Computed properties of Sr4Te3S (Pm-3m)

Sr4Te3S was built from SrS (Fm-3m) by replacing 75% of the S by Te in an ordered pattern.

The geometry is from PBEsol (VASP, 450 eV cutoff) under symmetry constraints. Values from the machine-learned potential PET-OMAD-S follow a separate relaxation.

Computing times, on virtual CPUs of a shared server
Method | k-points | One run
PBEsol (VASP) | 4×4×4 | 59 s on 1 CPU
PET-OMAD-S | n/a | under 1 s on 1 CPU
One run is the wall time to compute the 8-atom cell from scratch, at fixed geometry with those k-points, plus any analysis of its bands, orbitals and charges, which differs between methods.

Spin-orbit coupling is left out of the properties listed below, though the crystal holds Te. The formation energy's elemental references include the S8 molecule.

The crystal is cubic, Pm-3m (No. 221), with a = 6.481 Å. Its sites are Te 3c (0, 1/2, 1/2); S 1a (0, 0, 0); Sr 3d (0, 0, 1/2), 1b (1/2, 1/2, 1/2).

Property | PBEsol | PET-OMAD-S
Band gap (eV) | 1.67 | n/a
Formation energy (eV/atom) | −1.779 | −1.793
Volume per atom (Å³) | 34.03 | 33.85
Bulk modulus (GPa) | 38 | 42
Harmonic-mean electron mass (m_e) | 0.339 | n/a
Harmonic-mean hole mass (m_e) | 0.34 | n/a
Mean electronic permittivity | 5.94 | n/a
Shear modulus (GPa) | 24 | 24
Debye temperature from elasticity (K) | 230 | 230

In PBEsol the gap is direct in this ordered cell; the valence edge is mainly Te p; the conduction edge is mainly Sr d.

At 0 K, PBEsol finds no imaginary vibration at the zone centre. Its PBEsol energy of mixing from SrS and SrTe in the Fm-3m structure is +69 meV/atom.